Relaxed structures: Ca2AlF8

Shear strain was applied to Ca2AlF8 between [100] and [010]. The strain is the decrease of the right angle between them, in hundredths of a radian. Indices refer to the conventional cell of the ordered crystal (C2/m). Only the atoms relaxed in the strained cells.

Ca2AlF8 (C2/m), relaxed in r2SCAN+D3(BJ):
{"group": "C2/m", "cell": {"a": 9.372, "b": 7.008, "c": 4.494, "beta": 111.51}, "sites": [["Al", "2a", 0, 0, 0], ["Ca", "4i", 0.1688, 0.5, 0.365], ["F", "4i", 0.0931, 0.5, 0.8024], ["F", "4i", 0.1174, 0, 0.7658], ["F", "8j", 0.1266, 0.1792, 0.2515]]}

Ca2AlF8 (C2/m), relaxed in HSE06:
{"group": "C2/m", "cell": {"a": 9.402, "b": 7.013, "c": 4.696, "beta": 112.96}, "sites": [["Al", "2a", 0, 0, 0], ["Ca", "4i", 0.1771, 0.5, 0.3642], ["F", "4i", 0.0892, 0.5, 0.7693], ["F", "4i", 0.1327, 0, 0.812], ["F", "8j", 0.1203, 0.1791, 0.2629]]}

Ca2AlF8 (C2/m), +1.5% shear strain between [100] and [010], relaxed in r2SCAN:
{"group": "P-1", "cell": {"a": 4.511, "b": 5.826, "c": 5.911, "alpha": 73.6, "beta": 72.93, "gamma": 73.07}, "sites": [["Al", "1a", 0, 0, 0], ["Ca", "2i", 0.3647, 0.3308, 0.3309], ["F", "2i", 0.198, 0.5951, 0.59], ["F", "2i", 0.2316, 0.1183, 0.1174], ["F", "2i", 0.2513, 0.6938, 0.0517], ["F", "2i", 0.2525, 0.054, 0.6966]]}

Ca2AlF8 (C2/m), +1.5% shear strain between [100] and [010], relaxed in PBEsol:
{"group": "P-1", "cell": {"a": 4.493, "b": 5.83, "c": 5.915, "alpha": 73.71, "beta": 73.06, "gamma": 73.2}, "sites": [["Al", "1a", 0, 0, 0], ["Ca", "2i", 0.3645, 0.3318, 0.3319], ["F", "2i", 0.1974, 0.5937, 0.5891], ["F", "2i", 0.232, 0.1196, 0.1182], ["F", "2i", 0.2529, 0.693, 0.0516], ["F", "2i", 0.254, 0.0535, 0.6957]]}

Ca2AlF8 (C2/m), +1.5% shear strain between [100] and [010], relaxed in r2SCAN+D3(BJ):
{"group": "P-1", "cell": {"a": 4.495, "b": 5.808, "c": 5.893, "alpha": 73.58, "beta": 72.85, "gamma": 72.98}, "sites": [["Al", "1a", 0, 0, 0], ["Ca", "2i", 0.365, 0.3311, 0.3312], ["F", "2i", 0.1977, 0.5958, 0.5905], ["F", "2i", 0.2342, 0.1177, 0.117], ["F", "2i", 0.2508, 0.6927, 0.0514], ["F", "2i", 0.2521, 0.0539, 0.6956]]}

Ca2AlF8 (C2/m), +1.5% shear strain between [100] and [010], relaxed in HSE06:
{"group": "P-1", "cell": {"a": 4.723, "b": 5.816, "c": 5.9, "alpha": 73.46, "beta": 71.68, "gamma": 71.81}, "sites": [["Al", "1a", 0, 0, 0], ["Ca", "2i", 0.3652, 0.3215, 0.3216], ["F", "2i", 0.1863, 0.1343, 0.1321], ["F", "2i", 0.2369, 0.5895, 0.5856], ["F", "2i", 0.262, 0.0601, 0.7013], ["F", "2i", 0.2621, 0.6994, 0.0582]]}

Ca2AlF8 (C2/m), +3% shear strain between [100] and [010], relaxed in r2SCAN:
{"group": "P-1", "cell": {"a": 4.511, "b": 5.784, "c": 5.953, "alpha": 73.59, "beta": 72.86, "gamma": 73.14}, "sites": [["Al", "1a", 0, 0, 0], ["Ca", "2i", 0.3647, 0.3308, 0.3309], ["F", "2i", 0.1979, 0.5977, 0.5875], ["F", "2i", 0.2318, 0.1187, 0.1168], ["F", "2i", 0.2506, 0.6923, 0.0505], ["F", "2i", 0.2529, 0.0552, 0.6979]]}

Ca2AlF8 (C2/m), +3% shear strain between [100] and [010], relaxed in PBEsol:
{"group": "P-1", "cell": {"a": 4.493, "b": 5.788, "c": 5.957, "alpha": 73.7, "beta": 72.99, "gamma": 73.27}, "sites": [["Al", "1a", 0, 0, 0], ["Ca", "2i", 0.3644, 0.3317, 0.3319], ["F", "2i", 0.1974, 0.5961, 0.5869], ["F", "2i", 0.232, 0.1203, 0.1174], ["F", "2i", 0.2523, 0.6916, 0.0508], ["F", "2i", 0.2545, 0.0544, 0.697]]}

Ca2AlF8 (C2/m), +3% shear strain between [100] and [010], relaxed in r2SCAN+D3(BJ):
{"group": "P-1", "cell": {"a": 4.495, "b": 5.766, "c": 5.935, "alpha": 73.57, "beta": 72.78, "gamma": 73.05}, "sites": [["Al", "1a", 0, 0, 0], ["Ca", "2i", 0.3649, 0.3311, 0.3312], ["F", "2i", 0.1976, 0.5985, 0.588], ["F", "2i", 0.2344, 0.118, 0.1165], ["F", "2i", 0.2501, 0.6911, 0.0502], ["F", "2i", 0.2526, 0.0552, 0.697]]}

Ca2AlF8 (C2/m), +3% shear strain between [100] and [010], relaxed in HSE06:
{"group": "P-1", "cell": {"a": 4.723, "b": 5.774, "c": 5.942, "alpha": 73.46, "beta": 71.62, "gamma": 71.87}, "sites": [["Al", "1a", 0, 0, 0], ["Ca", "2i", 0.3651, 0.3215, 0.3217], ["F", "2i", 0.1861, 0.1355, 0.1311], ["F", "2i", 0.2367, 0.5915, 0.5838], ["F", "2i", 0.2621, 0.0611, 0.7023], ["F", "2i", 0.2621, 0.6985, 0.0573]]}

Ca2AlF8 (C2/m), +4.5% shear strain between [100] and [010], relaxed in r2SCAN:
{"group": "P-1", "cell": {"a": 4.511, "b": 5.742, "c": 5.995, "alpha": 73.58, "beta": 72.79, "gamma": 73.21}, "sites": [["Al", "1a", 0, 0, 0], ["Ca", "2i", 0.3646, 0.3308, 0.3309], ["F", "2i", 0.1979, 0.6004, 0.585], ["F", "2i", 0.2317, 0.1191, 0.1165], ["F", "2i", 0.25, 0.6908, 0.0494], ["F", "2i", 0.2535, 0.0565, 0.6992]]}

Ca2AlF8 (C2/m), +4.5% shear strain between [100] and [010], relaxed in PBEsol:
{"group": "P-1", "cell": {"a": 4.493, "b": 5.746, "c": 6.0, "alpha": 73.7, "beta": 72.92, "gamma": 73.34}, "sites": [["Al", "1a", 0, 0, 0], ["Ca", "2i", 0.3643, 0.3318, 0.332], ["F", "2i", 0.1973, 0.5984, 0.5847], ["F", "2i", 0.2325, 0.1205, 0.1169], ["F", "2i", 0.2514, 0.69, 0.0497], ["F", "2i", 0.2549, 0.0554, 0.6982]]}

Ca2AlF8 (C2/m), +4.5% shear strain between [100] and [010], relaxed in r2SCAN+D3(BJ):
{"group": "P-1", "cell": {"a": 4.495, "b": 5.724, "c": 5.977, "alpha": 73.56, "beta": 72.7, "gamma": 73.12}, "sites": [["Al", "1a", 0, 0, 0], ["Ca", "2i", 0.3649, 0.3311, 0.3313], ["F", "2i", 0.1975, 0.6012, 0.5855], ["F", "2i", 0.2347, 0.1182, 0.1161], ["F", "2i", 0.2492, 0.6895, 0.0489], ["F", "2i", 0.253, 0.0565, 0.6983]]}

Ca2AlF8 (C2/m), +4.5% shear strain between [100] and [010], relaxed in HSE06:
{"group": "P-1", "cell": {"a": 4.723, "b": 5.732, "c": 5.984, "alpha": 73.45, "beta": 71.55, "gamma": 71.93}, "sites": [["Al", "1a", 0, 0, 0], ["Ca", "2i", 0.365, 0.3209, 0.3213], ["F", "2i", 0.1865, 0.1363, 0.1298], ["F", "2i", 0.2385, 0.5932, 0.581], ["F", "2i", 0.2617, 0.0619, 0.7029], ["F", "2i", 0.2619, 0.6971, 0.0562]]}
